Relaxed structures: Sc5InAlN7

Biaxial strain was applied to Sc5InAlN7 in the (001) plane. Positive strain is tensile. Indices refer to the conventional cell of the ordered crystal (Cm). The atoms and the rest of the lattice relaxed, so that the only stress is the imposed one.

Sc5InAlN7 (Cm), -0.8% biaxial strain in the (001) plane, relaxed in r2SCAN (VASP):
{"group": "Cm", "cell": {"a": 13.689, "b": 3.146, "c": 7.784, "beta": 112.17}, "sites": [["Al", "2a", 0.0004, 0, 0.997], ["In", "2a", 0.4283, 0, 0.2834], ["N", "2a", 0.0031, 0, 0.5108], ["N", "2a", 0.0675, 0.5, 0.1944], ["N", "2a", 0.1407, 0, 0.9335], ["N", "2a", 0.2136, 0.5, 0.6397], ["N", "2a", 0.2825, 0, 0.3609], ["N", "2a", 0.3607, 0.5, 0.0601], ["N", "2a", 0.433, 0, 0.7983], ["Sc", "2a", 0.0717, 0.5, 0.7194], ["Sc", "2a", 0.1407, 0, 0.4254], ["Sc", "2a", 0.2113, 0.5, 0.1414], ["Sc", "2a", 0.2885, 0, 0.8595], ["Sc", "2a", 0.3579, 0.5, 0.5762]]}

Sc5InAlN7 (Cm), -0.8% biaxial strain in the (001) plane, relaxed in PBEsol (VASP):
{"group": "Cm", "cell": {"a": 13.605, "b": 3.128, "c": 7.738, "beta": 112.22}, "sites": [["Al", "2a", 0.0005, 0, 0.9964], ["In", "2a", 0.4283, 0, 0.284], ["N", "2a", 0.0037, 0, 0.5125], ["N", "2a", 0.0679, 0.5, 0.1948], ["N", "2a", 0.1415, 0, 0.9335], ["N", "2a", 0.2134, 0.5, 0.6394], ["N", "2a", 0.2821, 0, 0.3613], ["N", "2a", 0.3599, 0.5, 0.0594], ["N", "2a", 0.4325, 0, 0.797], ["Sc", "2a", 0.0718, 0.5, 0.719], ["Sc", "2a", 0.1406, 0, 0.4252], ["Sc", "2a", 0.212, 0.5, 0.1417], ["Sc", "2a", 0.2878, 0, 0.8592], ["Sc", "2a", 0.3577, 0.5, 0.5767]]}

Sc5InAlN7 (Cm), -1.6% biaxial strain in the (001) plane, relaxed in r2SCAN (VASP):
{"group": "Cm", "cell": {"a": 13.579, "b": 3.12, "c": 7.8, "beta": 111.88}, "sites": [["Al", "2a", 0.0004, 0, 0.9969], ["In", "2a", 0.4283, 0, 0.2834], ["N", "2a", 0.0033, 0, 0.5112], ["N", "2a", 0.0673, 0.5, 0.1943], ["N", "2a", 0.1405, 0, 0.9337], ["N", "2a", 0.2136, 0.5, 0.6397], ["N", "2a", 0.2827, 0, 0.3607], ["N", "2a", 0.3606, 0.5, 0.0598], ["N", "2a", 0.433, 0, 0.7984], ["Sc", "2a", 0.0719, 0.5, 0.7196], ["Sc", "2a", 0.1406, 0, 0.4254], ["Sc", "2a", 0.2116, 0.5, 0.1412], ["Sc", "2a", 0.2884, 0, 0.8593], ["Sc", "2a", 0.3579, 0.5, 0.5762]]}

Sc5InAlN7 (Cm), -1.6% biaxial strain in the (001) plane, relaxed in PBEsol (VASP):
{"group": "Cm", "cell": {"a": 13.495, "b": 3.103, "c": 7.756, "beta": 111.93}, "sites": [["Al", "2a", 0.0005, 0, 0.9963], ["In", "2a", 0.4283, 0, 0.284], ["N", "2a", 0.0039, 0, 0.513], ["N", "2a", 0.0678, 0.5, 0.1948], ["N", "2a", 0.1413, 0, 0.9337], ["N", "2a", 0.2135, 0.5, 0.6394], ["N", "2a", 0.2823, 0, 0.3612], ["N", "2a", 0.3598, 0.5, 0.0591], ["N", "2a", 0.4325, 0, 0.797], ["Sc", "2a", 0.0719, 0.5, 0.7193], ["Sc", "2a", 0.1405, 0, 0.4252], ["Sc", "2a", 0.2122, 0.5, 0.1414], ["Sc", "2a", 0.2878, 0, 0.859], ["Sc", "2a", 0.3578, 0.5, 0.5766]]}

Sc5InAlN7 (Cm), -2.4% biaxial strain in the (001) plane, relaxed in r2SCAN (VASP):
{"group": "Cm", "cell": {"a": 13.469, "b": 3.095, "c": 7.817, "beta": 111.57}, "sites": [["Al", "2a", 0.0003, 0, 0.9968], ["In", "2a", 0.4282, 0, 0.2833], ["N", "2a", 0.0035, 0, 0.5116], ["N", "2a", 0.0672, 0.5, 0.1943], ["N", "2a", 0.1404, 0, 0.934], ["N", "2a", 0.2136, 0.5, 0.6397], ["N", "2a", 0.2829, 0, 0.3606], ["N", "2a", 0.3605, 0.5, 0.0595], ["N", "2a", 0.4329, 0, 0.7985], ["Sc", "2a", 0.072, 0.5, 0.7199], ["Sc", "2a", 0.1405, 0, 0.4254], ["Sc", "2a", 0.2118, 0.5, 0.141], ["Sc", "2a", 0.2882, 0, 0.8592], ["Sc", "2a", 0.358, 0.5, 0.5762]]}

Sc5InAlN7 (Cm), -2.4% biaxial strain in the (001) plane, relaxed in PBEsol (VASP):
{"group": "Cm", "cell": {"a": 13.385, "b": 3.078, "c": 7.775, "beta": 111.62}, "sites": [["Al", "2a", 0.0004, 0, 0.9962], ["In", "2a", 0.4282, 0, 0.284], ["N", "2a", 0.0041, 0, 0.5135], ["N", "2a", 0.0676, 0.5, 0.1948], ["N", "2a", 0.1411, 0, 0.934], ["N", "2a", 0.2135, 0.5, 0.6394], ["N", "2a", 0.2825, 0, 0.361], ["N", "2a", 0.3598, 0.5, 0.0587], ["N", "2a", 0.4324, 0, 0.7971], ["Sc", "2a", 0.0721, 0.5, 0.7196], ["Sc", "2a", 0.1405, 0, 0.4252], ["Sc", "2a", 0.2125, 0.5, 0.1412], ["Sc", "2a", 0.2877, 0, 0.8588], ["Sc", "2a", 0.3578, 0.5, 0.5765]]}

Sc5InAlN7 (Cm), -2.4% biaxial strain in the (001) plane, other dimensions held, relaxed in r2SCAN (VASP):
{"group": "Cm", "cell": {"a": 13.469, "b": 3.095, "c": 7.745, "beta": 111.98}, "sites": [["Al", "2a", 0.0004, 0, 0.9968], ["In", "2a", 0.4283, 0, 0.2837], ["N", "2a", 0.0033, 0, 0.5112], ["N", "2a", 0.0673, 0.5, 0.194], ["N", "2a", 0.1406, 0, 0.9338], ["N", "2a", 0.2135, 0.5, 0.6395], ["N", "2a", 0.2828, 0, 0.361], ["N", "2a", 0.3605, 0.5, 0.0599], ["N", "2a", 0.433, 0, 0.7989], ["Sc", "2a", 0.0719, 0.5, 0.7195], ["Sc", "2a", 0.1403, 0, 0.4244], ["Sc", "2a", 0.2122, 0.5, 0.1414], ["Sc", "2a", 0.288, 0, 0.859], ["Sc", "2a", 0.358, 0.5, 0.5768]]}

Sc5InAlN7 (Cm), -2.4% biaxial strain in the (001) plane, other dimensions held, relaxed in PBEsol (VASP):
{"group": "Cm", "cell": {"a": 13.385, "b": 3.078, "c": 7.697, "beta": 112.02}, "sites": [["Al", "2a", 0.0005, 0, 0.9962], ["In", "2a", 0.4283, 0, 0.2843], ["N", "2a", 0.0038, 0, 0.5131], ["N", "2a", 0.0678, 0.5, 0.1944], ["N", "2a", 0.1413, 0, 0.9338], ["N", "2a", 0.2133, 0.5, 0.6392], ["N", "2a", 0.2824, 0, 0.3614], ["N", "2a", 0.3599, 0.5, 0.0592], ["N", "2a", 0.4326, 0, 0.7975], ["Sc", "2a", 0.072, 0.5, 0.7193], ["Sc", "2a", 0.1402, 0, 0.4242], ["Sc", "2a", 0.2128, 0.5, 0.1417], ["Sc", "2a", 0.2874, 0, 0.8586], ["Sc", "2a", 0.3578, 0.5, 0.5771]]}
